Relaxed structures: Hf2Pd3Ag

One point defect at a time was put into Hf2Pd3Ag: Hf-on-Pd antisite (next to 1 Ag, 5 Hf and 4 Pd); Ag vacancy; C interstitial. The perfect cell has 24 atoms. Its lattice was held, and the atoms relaxed.

Hf2Pd3Ag (P4mm), relaxed in PBEsol:
{"group": "P4mm", "cell": {"a": 3.424, "c": 8.618}, "sites": [["Ag", "1b", 0.5, 0.5, 0.1829], ["Hf", "1a", 0, 0, 0.0014], ["Hf", "1b", 0.5, 0.5, 0.5184], ["Pd", "1a", 0, 0, 0.3503], ["Pd", "1a", 0, 0, 0.676], ["Pd", "1b", 0.5, 0.5, 0.8541]]}

A neutral Hf-on-Pd antisite (next to 1 Ag, 5 Hf and 4 Pd) in Hf2Pd3Ag (P4mm), 24-atom cell, relaxed in r2SCAN:
{"group": "I4mm", "cell": {"a": 6.89, "c": 17.391}, "sites": [["Ag", "2a", 0, 0, 0.162], ["Ag", "2a", 0, 0, 0.6592], ["Ag", "4b", 0, 0.5, 0.1554], ["Hf", "2a", 0, 0, 0.3438], ["Hf", "2a", 0, 0, 0.5054], ["Hf", "2a", 0, 0, 0.9919], ["Hf", "4b", 0, 0.5, 0.4883], ["Hf", "8c", 0.246, 0.246, 0.745], ["Pd", "2a", 0, 0, 0.8226], ["Pd", "4b", 0, 0.5, 0.3197], ["Pd", "8c", 0.2453, 0.2453, 0.0744], ["Pd", "8c", 0.2484, 0.2484, 0.9112]]}

A neutral Hf-on-Pd antisite (next to 1 Ag, 5 Hf and 4 Pd) in Hf2Pd3Ag (P4mm), 24-atom cell, relaxed in PBEsol:
{"group": "I4mm", "cell": {"a": 6.849, "c": 17.236}, "sites": [["Ag", "2a", 0, 0, 0.1618], ["Ag", "2a", 0, 0, 0.6589], ["Ag", "4b", 0, 0.5, 0.1558], ["Hf", "2a", 0, 0, 0.3428], ["Hf", "2a", 0, 0, 0.5044], ["Hf", "2a", 0, 0, 0.9918], ["Hf", "4b", 0, 0.5, 0.4886], ["Hf", "8c", 0.2459, 0.2459, 0.745], ["Pd", "2a", 0, 0, 0.8228], ["Pd", "4b", 0, 0.5, 0.3204], ["Pd", "8c", 0.2454, 0.2454, 0.0745], ["Pd", "8c", 0.2478, 0.2478, 0.911]]}

A neutral Ag vacancy in Hf2Pd3Ag (P4mm), 24-atom cell, relaxed in r2SCAN:
{"group": "I4mm", "cell": {"a": 6.89, "c": 17.391}, "sites": [["Ag", "2a", 0, 0, 0.1587], ["Ag", "4b", 0, 0.5, 0.1583], ["Hf", "2a", 0, 0, 0.4931], ["Hf", "2a", 0, 0, 0.9923], ["Hf", "4b", 0, 0.5, 0.4909], ["Hf", "8c", 0.2461, 0.2461, 0.7482], ["Pd", "2a", 0, 0, 0.3211], ["Pd", "2a", 0, 0, 0.8199], ["Pd", "4b", 0, 0.5, 0.3222], ["Pd", "8c", 0.2467, 0.2467, 0.5761], ["Pd", "8c", 0.2499, 0.2499, 0.4125]]}

A neutral Ag vacancy in Hf2Pd3Ag (P4mm), 24-atom cell, relaxed in PBEsol:
{"group": "I4mm", "cell": {"a": 6.849, "c": 17.236}, "sites": [["Ag", "2a", 0, 0, 0.1586], ["Ag", "4b", 0, 0.5, 0.1583], ["Hf", "2a", 0, 0, 0.4933], ["Hf", "2a", 0, 0, 0.9923], ["Hf", "4b", 0, 0.5, 0.491], ["Hf", "8c", 0.2459, 0.2459, 0.7478], ["Pd", "2a", 0, 0, 0.3212], ["Pd", "2a", 0, 0, 0.8211], ["Pd", "4b", 0, 0.5, 0.3225], ["Pd", "8c", 0.2464, 0.2464, 0.5763], ["Pd", "8c", 0.2495, 0.2495, 0.4122]]}

A neutral C interstitial in Hf2Pd3Ag (P4mm), 24-atom cell, relaxed in r2SCAN:
{"group": "Imm2", "cell": {"a": 6.89, "b": 6.89, "c": 17.391}, "sites": [["Ag", "4d", 0, 0.2489, 0.1575], ["Ag", "4d", 0, 0.2574, 0.6554], ["C", "2a", 0, 0, 0.3672], ["Hf", "4c", 0.2426, 0, 0.7432], ["Hf", "4c", 0.248, 0, 0.25], ["Hf", "4d", 0, 0.2446, 0.9928], ["Hf", "4d", 0, 0.2501, 0.4872], ["Pd", "4c", 0.2174, 0.5, 0.9099], ["Pd", "4c", 0.241, 0, 0.9123], ["Pd", "4c", 0.2451, 0, 0.5728], ["Pd", "4c", 0.2482, 0.5, 0.5739], ["Pd", "4d", 0, 0.2447, 0.8181], ["Pd", "4d", 0, 0.2825, 0.3218]]}

A neutral C interstitial in Hf2Pd3Ag (P4mm), 24-atom cell, relaxed in PBEsol:
{"group": "Imm2", "cell": {"a": 6.849, "b": 6.849, "c": 17.236}, "sites": [["Ag", "4d", 0, 0.2497, 0.1576], ["Ag", "4d", 0, 0.2574, 0.6554], ["C", "2a", 0, 0, 0.3665], ["Hf", "4c", 0.242, 0, 0.743], ["Hf", "4c", 0.2479, 0, 0.2493], ["Hf", "4d", 0, 0.2447, 0.9928], ["Hf", "4d", 0, 0.2505, 0.4874], ["Pd", "4c", 0.2183, 0.5, 0.9097], ["Pd", "4c", 0.2404, 0, 0.912], ["Pd", "4c", 0.2447, 0, 0.5729], ["Pd", "4c", 0.2486, 0.5, 0.5742], ["Pd", "4d", 0, 0.2451, 0.8185], ["Pd", "4d", 0, 0.2824, 0.3222]]}
